Relaxed structures: Sr4SiGeO8

In Sr4SiGeO8, a fraction x of the Sr atoms was replaced by Ca. Every composition used one cell of 14 atoms with 4 of these sites, and the atoms and the lattice relaxed.

Sr4SiGeO8 (F222), relaxed in vdW-DF3-opt2 (Quantum ESPRESSO):
{"group": "F222", "cell": {"a": 6.498, "b": 10.306, "c": 12.982}, "sites": [["Ge", "4b", 0, 0, 0.5], ["O", "16k", 0.1003, 0.1502, 0.8172], ["O", "16k", 0.1608, 0.1075, 0.43], ["Si", "4d", 0.25, 0.25, 0.75], ["Sr", "8f", 0, 0.185, 0], ["Sr", "8i", 0.25, 0.0641, 0.25]]}

Sr4SiGeO8 (F222), relaxed in r2SCAN+D3(BJ) (our DFT code):
{"group": "F222", "cell": {"a": 6.472, "b": 10.272, "c": 12.971}, "sites": [["Ge", "4b", 0, 0, 0.5], ["O", "16k", 0.1012, 0.1511, 0.817], ["O", "16k", 0.1601, 0.1065, 0.4301], ["Si", "4d", 0.25, 0.25, 0.75], ["Sr", "8f", 0, 0.1849, 0], ["Sr", "8i", 0.25, 0.0643, 0.25]]}

Sr4SiGeO8 (F222), relaxed in HISS (our DFT code):
{"group": "F222", "cell": {"a": 6.469, "b": 10.311, "c": 12.943}, "sites": [["Ge", "4b", 0, 0, 0.5], ["O", "16k", 0.1021, 0.152, 0.8167], ["O", "16k", 0.1591, 0.1052, 0.4306], ["Si", "4d", 0.25, 0.25, 0.75], ["Sr", "8f", 0, 0.1861, 0], ["Sr", "8i", 0.25, 0.0633, 0.25]]}

Sr4SiGeO8 (F222), relaxed in BLYP+D3(BJ) (SIESTA):
{"group": "F222", "cell": {"a": 6.533, "b": 10.353, "c": 13.076}, "sites": [["Ge", "4b", 0, 0, 0.5], ["O", "16k", 0.0995, 0.1498, 0.8172], ["O", "16k", 0.1625, 0.109, 0.4295], ["Si", "4d", 0.25, 0.25, 0.75], ["Sr", "8f", 0, 0.184, 0], ["Sr", "8i", 0.25, 0.0654, 0.25]]}

Sr3CaSiGeO8 (C2), relaxed in PBEsol (our DFT code):
{"group": "C2", "cell": {"a": 6.424, "b": 10.178, "c": 7.129, "beta": 116.72}, "sites": [["Ca", "2b", 0, 0.5577, 0.5], ["Ge", "2a", 0, 0.4981, 0], ["O", "4c", 0.0773, 0.6048, 0.845], ["O", "4c", 0.0963, 0.1527, 0.3735], ["O", "4c", 0.2127, 0.3576, 0.6386], ["O", "4c", 0.2344, 0.3902, 0.1369], ["Si", "2b", 0, 0.2538, 0.5], ["Sr", "2a", 0, 0.1811, 0], ["Sr", "2a", 0, 0.8116, 0], ["Sr", "2b", 0, 0.9371, 0.5]]}

Sr3CaSiGeO8 (C2), relaxed in r2SCAN (our DFT code):
{"group": "C2", "cell": {"a": 6.441, "b": 10.207, "c": 7.165, "beta": 116.58}, "sites": [["Ca", "2b", 0, 0.5579, 0.5], ["Ge", "2a", 0, 0.4985, 0], ["O", "4c", 0.0764, 0.6039, 0.8455], ["O", "4c", 0.0967, 0.1537, 0.3748], ["O", "4c", 0.2107, 0.3561, 0.6385], ["O", "4c", 0.2329, 0.392, 0.1361], ["Si", "2b", 0, 0.2535, 0.5], ["Sr", "2a", 0, 0.1807, 0], ["Sr", "2a", 0, 0.8123, 0], ["Sr", "2b", 0, 0.9357, 0.5]]}

Sr3CaSiGeO8 (C2), relaxed in r2SCAN+D3(BJ) (our DFT code):
{"group": "C2", "cell": {"a": 6.415, "b": 10.154, "c": 7.143, "beta": 116.54}, "sites": [["Ca", "2b", 0, 0.5586, 0.5], ["Ge", "2a", 0, 0.4985, 0], ["O", "4c", 0.0763, 0.6043, 0.8452], ["O", "4c", 0.0977, 0.1533, 0.3751], ["O", "4c", 0.2108, 0.3565, 0.6392], ["O", "4c", 0.2331, 0.3917, 0.1366], ["Si", "2b", 0, 0.2535, 0.5], ["Sr", "2a", 0, 0.18, 0], ["Sr", "2a", 0, 0.8128, 0], ["Sr", "2b", 0, 0.9349, 0.5]]}

Sr3CaSiGeO8 (C2), relaxed in HISS (our DFT code):
{"group": "C2", "cell": {"a": 6.418, "b": 10.2, "c": 7.131, "beta": 116.56}, "sites": [["Ca", "2b", 0, 0.5579, 0.5], ["Ge", "2a", 0, 0.4986, 0], ["O", "4c", 0.0766, 0.6031, 0.8468], ["O", "4c", 0.0948, 0.1539, 0.3741], ["O", "4c", 0.2102, 0.3551, 0.6378], ["O", "4c", 0.2318, 0.3931, 0.1357], ["Si", "2b", 0, 0.2532, 0.5], ["Sr", "2a", 0, 0.1818, 0], ["Sr", "2a", 0, 0.8121, 0], ["Sr", "2b", 0, 0.9361, 0.5]]}

Sr3CaSiGeO8 (C2), relaxed in BLYP+D3(BJ) (SIESTA):
{"group": "C2", "cell": {"a": 6.469, "b": 10.231, "c": 7.194, "beta": 116.47}, "sites": [["Ca", "2b", 0, 0.5597, 0.5], ["Ge", "2a", 0, 0.4989, 0], ["O", "4c", 0.0791, 0.6071, 0.8439], ["O", "4c", 0.1011, 0.1515, 0.3759], ["O", "4c", 0.212, 0.3577, 0.6402], ["O", "4c", 0.2354, 0.3894, 0.1387], ["Si", "2b", 0, 0.2532, 0.5], ["Sr", "2a", 0, 0.1792, 0], ["Sr", "2a", 0, 0.814, 0], ["Sr", "2b", 0, 0.9336, 0.5]]}

Sr2Ca2SiGeO8 (C2), relaxed in PBEsol (our DFT code):
{"group": "C2", "cell": {"a": 6.318, "b": 10.049, "c": 7.026, "beta": 116.52}, "sites": [["Ca", "2a", 0, 0.8089, 0], ["Ca", "2b", 0, 0.5578, 0.5], ["Ge", "2a", 0, 0.5015, 0], ["O", "4c", 0.0681, 0.6134, 0.8412], ["O", "4c", 0.1088, 0.1497, 0.38], ["O", "4c", 0.211, 0.3546, 0.6536], ["O", "4c", 0.2424, 0.3928, 0.1265], ["Si", "2b", 0, 0.251, 0.5], ["Sr", "2a", 0, 0.1799, 0], ["Sr", "2b", 0, 0.9298, 0.5]]}

Sr2Ca2SiGeO8 (C2), relaxed in r2SCAN (our DFT code):
{"group": "C2", "cell": {"a": 6.332, "b": 10.072, "c": 7.059, "beta": 116.4}, "sites": [["Ca", "2a", 0, 0.8092, 0], ["Ca", "2b", 0, 0.5579, 0.5], ["Ge", "2a", 0, 0.5018, 0], ["O", "4c", 0.0666, 0.6125, 0.8414], ["O", "4c", 0.1094, 0.1509, 0.3814], ["O", "4c", 0.2089, 0.3534, 0.6537], ["O", "4c", 0.2414, 0.3946, 0.1253], ["Si", "2b", 0, 0.2509, 0.5], ["Sr", "2a", 0, 0.1791, 0], ["Sr", "2b", 0, 0.9281, 0.5]]}

Sr2Ca2SiGeO8 (C2), relaxed in vdW-DF3-opt2 (Quantum ESPRESSO):
{"group": "C2", "cell": {"a": 6.336, "b": 10.064, "c": 7.053, "beta": 116.48}, "sites": [["Ca", "2a", 0, 0.8095, 0], ["Ca", "2b", 0, 0.5581, 0.5], ["Ge", "2a", 0, 0.5018, 0], ["O", "4c", 0.067, 0.6138, 0.8407], ["O", "4c", 0.1098, 0.1498, 0.3806], ["O", "4c", 0.2105, 0.3547, 0.6542], ["O", "4c", 0.2425, 0.3932, 0.1259], ["Si", "2b", 0, 0.251, 0.5], ["Sr", "2a", 0, 0.1786, 0], ["Sr", "2b", 0, 0.928, 0.5]]}

Sr2Ca2SiGeO8 (C2), relaxed in r2SCAN+D3(BJ) (our DFT code):
{"group": "C2", "cell": {"a": 6.309, "b": 10.019, "c": 7.036, "beta": 116.36}, "sites": [["Ca", "2a", 0, 0.8096, 0], ["Ca", "2b", 0, 0.558, 0.5], ["Ge", "2a", 0, 0.5021, 0], ["O", "4c", 0.0662, 0.6132, 0.8407], ["O", "4c", 0.1101, 0.1506, 0.3815], ["O", "4c", 0.2089, 0.3537, 0.6545], ["O", "4c", 0.2418, 0.3945, 0.1255], ["Si", "2b", 0, 0.2509, 0.5], ["Sr", "2a", 0, 0.1784, 0], ["Sr", "2b", 0, 0.927, 0.5]]}

Sr2Ca2SiGeO8 (C2), relaxed in HISS (our DFT code):
{"group": "C2", "cell": {"a": 6.313, "b": 10.071, "c": 7.034, "beta": 116.44}, "sites": [["Ca", "2a", 0, 0.8091, 0], ["Ca", "2b", 0, 0.5584, 0.5], ["Ge", "2a", 0, 0.5014, 0], ["O", "4c", 0.0675, 0.611, 0.843], ["O", "4c", 0.1071, 0.1514, 0.3805], ["O", "4c", 0.2088, 0.3527, 0.6522], ["O", "4c", 0.2399, 0.3952, 0.1257], ["Si", "2b", 0, 0.2509, 0.5], ["Sr", "2a", 0, 0.1802, 0], ["Sr", "2b", 0, 0.9294, 0.5]]}

Sr2Ca2SiGeO8 (C2), relaxed in BLYP+D3(BJ) (SIESTA):
{"group": "C2", "cell": {"a": 6.363, "b": 10.097, "c": 7.082, "beta": 116.37}, "sites": [["Ca", "2a", 0, 0.8105, 0], ["Ca", "2b", 0, 0.5586, 0.5], ["Ge", "2a", 0, 0.5024, 0], ["O", "4c", 0.0675, 0.6161, 0.8389], ["O", "4c", 0.1116, 0.1489, 0.3812], ["O", "4c", 0.2104, 0.3548, 0.6552], ["O", "4c", 0.2449, 0.3923, 0.1265], ["Si", "2b", 0, 0.2505, 0.5], ["Sr", "2a", 0, 0.1778, 0], ["Sr", "2b", 0, 0.9259, 0.5]]}

SrCa3SiGeO8 (C2), relaxed in PBEsol (our DFT code):
{"group": "C2", "cell": {"a": 6.276, "b": 10.019, "c": 6.916, "beta": 116.8}, "sites": [["Ca", "2a", 0, 0.1918, 0], ["Ca", "2a", 0, 0.8126, 0], ["Ca", "2b", 0, 0.9392, 0.5], ["Ge", "2a", 0, 0.5015, 0], ["O", "4c", 0.0692, 0.1432, 0.3516], ["O", "4c", 0.1083, 0.6157, 0.8713], ["O", "4c", 0.2283, 0.3478, 0.6357], ["O", "4c", 0.2342, 0.3888, 0.1496], ["Si", "2b", 0, 0.2469, 0.5], ["Sr", "2b", 0, 0.5669, 0.5]]}

SrCa3SiGeO8 (C2), relaxed in r2SCAN (our DFT code):
{"group": "C2", "cell": {"a": 6.29, "b": 10.042, "c": 6.952, "beta": 116.74}, "sites": [["Ca", "2a", 0, 0.1913, 0], ["Ca", "2a", 0, 0.8128, 0], ["Ca", "2b", 0, 0.939, 0.5], ["Ge", "2a", 0, 0.5012, 0], ["O", "4c", 0.0675, 0.1445, 0.3517], ["O", "4c", 0.1081, 0.614, 0.8723], ["O", "4c", 0.2275, 0.3468, 0.6343], ["O", "4c", 0.2329, 0.3897, 0.149], ["Si", "2b", 0, 0.2471, 0.5], ["Sr", "2b", 0, 0.5684, 0.5]]}

SrCa3SiGeO8 (C2), relaxed in r2SCAN+D3(BJ) (our DFT code):
{"group": "C2", "cell": {"a": 6.265, "b": 9.992, "c": 6.929, "beta": 116.7}, "sites": [["Ca", "2a", 0, 0.191, 0], ["Ca", "2a", 0, 0.8135, 0], ["Ca", "2b", 0, 0.9386, 0.5], ["Ge", "2a", 0, 0.5011, 0], ["O", "4c", 0.0669, 0.1441, 0.351], ["O", "4c", 0.1082, 0.6144, 0.872], ["O", "4c", 0.2281, 0.3471, 0.6343], ["O", "4c", 0.2333, 0.3893, 0.1493], ["Si", "2b", 0, 0.2471, 0.5], ["Sr", "2b", 0, 0.569, 0.5]]}

SrCa3SiGeO8 (C2), relaxed in HISS (our DFT code):
{"group": "C2", "cell": {"a": 6.269, "b": 10.036, "c": 6.934, "beta": 116.79}, "sites": [["Ca", "2a", 0, 0.1913, 0], ["Ca", "2a", 0, 0.8123, 0], ["Ca", "2b", 0, 0.9387, 0.5], ["Ge", "2a", 0, 0.5013, 0], ["O", "4c", 0.0682, 0.1455, 0.3529], ["O", "4c", 0.1066, 0.6128, 0.8719], ["O", "4c", 0.2262, 0.3465, 0.6346], ["O", "4c", 0.2317, 0.3909, 0.1483], ["Si", "2b", 0, 0.2473, 0.5], ["Sr", "2b", 0, 0.5678, 0.5]]}

SrCa3SiGeO8 (C2), relaxed in BLYP+D3(BJ) (SIESTA):
{"group": "C2", "cell": {"a": 6.315, "b": 10.065, "c": 6.976, "beta": 116.79}, "sites": [["Ca", "2a", 0, 0.19, 0], ["Ca", "2a", 0, 0.8148, 0], ["Ca", "2b", 0, 0.9374, 0.5], ["Ge", "2a", 0, 0.5011, 0], ["O", "4c", 0.0668, 0.1427, 0.3497], ["O", "4c", 0.1093, 0.6172, 0.8707], ["O", "4c", 0.2301, 0.3485, 0.6345], ["O", "4c", 0.2372, 0.3865, 0.1499], ["Si", "2b", 0, 0.2472, 0.5], ["Sr", "2b", 0, 0.5697, 0.5]]}

Ca4SiGeO8 (F222), relaxed in PBEsol (our DFT code):
{"group": "F222", "cell": {"a": 6.218, "b": 9.932, "c": 12.152}, "sites": [["Ca", "8f", 0, 0.188, 0], ["Ca", "8i", 0.25, 0.061, 0.25], ["Ge", "4b", 0, 0, 0.5], ["O", "16k", 0.0959, 0.1449, 0.8201], ["O", "16k", 0.1658, 0.1132, 0.4272], ["Si", "4d", 0.25, 0.25, 0.75]]}

Ca4SiGeO8 (F222), relaxed in r2SCAN (our DFT code):
{"group": "F222", "cell": {"a": 6.231, "b": 9.956, "c": 12.212}, "sites": [["Ca", "8f", 0, 0.1877, 0], ["Ca", "8i", 0.25, 0.0615, 0.25], ["Ge", "4b", 0, 0, 0.5], ["O", "16k", 0.0968, 0.1461, 0.8197], ["O", "16k", 0.165, 0.1119, 0.4276], ["Si", "4d", 0.25, 0.25, 0.75]]}

Ca4SiGeO8 (F222), relaxed in vdW-DF3-opt2 (Quantum ESPRESSO):
{"group": "F222", "cell": {"a": 6.234, "b": 9.955, "c": 12.195}, "sites": [["Ca", "8f", 0, 0.1874, 0], ["Ca", "8i", 0.25, 0.0617, 0.25], ["Ge", "4b", 0, 0, 0.5], ["O", "16k", 0.0958, 0.1448, 0.82], ["O", "16k", 0.1657, 0.1133, 0.4273], ["Si", "4d", 0.25, 0.25, 0.75]]}

Ca4SiGeO8 (F222), relaxed in r2SCAN+D3(BJ) (our DFT code):
{"group": "F222", "cell": {"a": 6.206, "b": 9.907, "c": 12.177}, "sites": [["Ca", "8f", 0, 0.1872, 0], ["Ca", "8i", 0.25, 0.062, 0.25], ["Ge", "4b", 0, 0, 0.5], ["O", "16k", 0.0965, 0.1457, 0.8199], ["O", "16k", 0.1652, 0.1123, 0.4274], ["Si", "4d", 0.25, 0.25, 0.75]]}

Ca4SiGeO8 (F222), relaxed in HISS (our DFT code):
{"group": "F222", "cell": {"a": 6.213, "b": 9.949, "c": 12.183}, "sites": [["Ca", "8f", 0, 0.1879, 0], ["Ca", "8i", 0.25, 0.0617, 0.25], ["Ge", "4b", 0, 0, 0.5], ["O", "16k", 0.0976, 0.1468, 0.8196], ["O", "16k", 0.164, 0.1107, 0.4279], ["Si", "4d", 0.25, 0.25, 0.75]]}

Ca4SiGeO8 (F222), relaxed in BLYP+D3(BJ) (SIESTA):
{"group": "F222", "cell": {"a": 6.25, "b": 9.97, "c": 12.247}, "sites": [["Ca", "8f", 0, 0.186, 0], ["Ca", "8i", 0.25, 0.0633, 0.25], ["Ge", "4b", 0, 0, 0.5], ["O", "16k", 0.095, 0.1441, 0.8201], ["O", "16k", 0.1674, 0.1152, 0.4267], ["Si", "4d", 0.25, 0.25, 0.75]]}
